Crystal record: Li3AsO4 (P-43n)

Li3AsO4 was modelled from Ag3AsO4 (P-43n) by replacing Ag by Li.

The geometry is from r2SCAN (VASP, 520 eV cutoff) under symmetry constraints. Single-point runs followed with the hybrid HSE06 (VASP). Values from PBEsol (Quantum ESPRESSO) and the machine-learned potential SevenNet-0 follow a separate relaxation.

Computing times, on virtual CPUs of a shared AMD EPYC server
Method | k-points | One run
r2SCAN (VASP) | 6×6×6 | not given
PBEsol (Quantum ESPRESSO) | 6×6×6 | 95 s on 4 CPUs
TASK (VASP) | 6×6×6 | not given
HSE06 (VASP) | 3×3×3 | not given
SevenNet-0 | n/a | under 1 s on 1 CPU
One run is the wall time to compute the 16-atom cell from scratch, at fixed geometry with those k-points, plus any analysis of its bands, orbitals and charges, which differs between methods.

The crystal is cubic (P-43n). Its primitive cell in POSCAR format:
Li3AsO4
1.0
5.4659 0 0
0 5.4659 0
0 0 5.4659
O As Li
8 2 6
Direct
0.1799 0.1799 0.1799
0.6799 0.3201 0.3201
0.8201 0.8201 0.1799
0.3201 0.6799 0.3201
0.1799 0.8201 0.8201
0.6799 0.6799 0.6799
0.8201 0.1799 0.8201
0.3201 0.3201 0.6799
0 0 0
0.5 0.5 0.5
0.25 0.5 0
0 0.25 0.5
0.75 0.5 0
0 0.75 0.5
0.5 0 0.25
0.5 0 0.75

Li has 4 O at 2.04 Å; As has 4 O at 1.70 Å.

Band gap (eV): r2SCAN gives 4.80, HSE06 gives 5.97, PBEsol gives 3.86
Formation energy (eV/atom): r2SCAN gives −2.015, PBEsol gives −1.828, SevenNet-0 gives −1.841
Volume per atom (Å³): r2SCAN gives 10.21, PBEsol gives 10.27, SevenNet-0 gives 10.78
Bulk modulus (GPa): SevenNet-0 gives 62
Harmonic-mean electron mass (m_e): r2SCAN gives 0.591
Harmonic-mean hole mass (m_e): r2SCAN gives 1.77

In r2SCAN the gap is direct; the valence edge is mainly O p; the conduction edge is mainly O p, O s and As s.

A sample of this composition has been made, with a cell that fits Pmn21 (Tarte, 1967).

At 0 K, SevenNet-0 finds no imaginary vibration at the zone centre.